Orthorhombic In3Ga2PAs4 from first principles

The starting structure is that of InAs (F-43m), with 1/5 of the As replaced by P and 2/5 of the In replaced by Ga in one ordered arrangement.

The geometry is from PBE (VASP, 450 eV cutoff) under symmetry constraints. Values from the machine-learned potential PET-OMAD-S follow a separate relaxation.

Computing times, on virtual CPUs of a shared server
Method | k-points | One run
PBE (VASP) | 6×6×6 | 4.9 min on 1 CPU
PET-OMAD-S | n/a | under 1 s on 1 CPU
One run is the wall time to compute the 10-atom cell from scratch, at fixed geometry with those k-points, plus any analysis of its bands, orbitals and charges, which differs between methods.

The formation energy's elemental references include orthorhombic P.

The crystal is orthorhombic (Imm2). Its primitive cell in fractional coordinates:
a, b, c = 4.208, 4.22, 15.254 Å; α, β, γ = 97.95°, 82.07°, 90°
P 0.9913 0.0087 0.0174
Ga 0.8557 0.6443 0.2886
Ga 0.4486 0.0514 0.1029
As 0.595 0.405 0.8099
As 0.2021 0.7979 0.5957
As 0.8096 0.1904 0.3808
As 0.4023 0.5977 0.1955
In 0.0414 0.4586 0.9171
In 0.6484 0.8516 0.7032
In 0.2556 0.2444 0.4889

Property | PBE | PET-OMAD-S
Formation energy (eV/atom) | −0.263 | −0.230
Volume per atom (Å³) | 26.57 | 25.39
Bulk modulus (GPa) | 55 | 59
Highest TO phonon at Γ (cm⁻¹) | 308 | 317

It has no band gap in PBE.

At 0 K, PBE finds no imaginary vibration at the zone centre.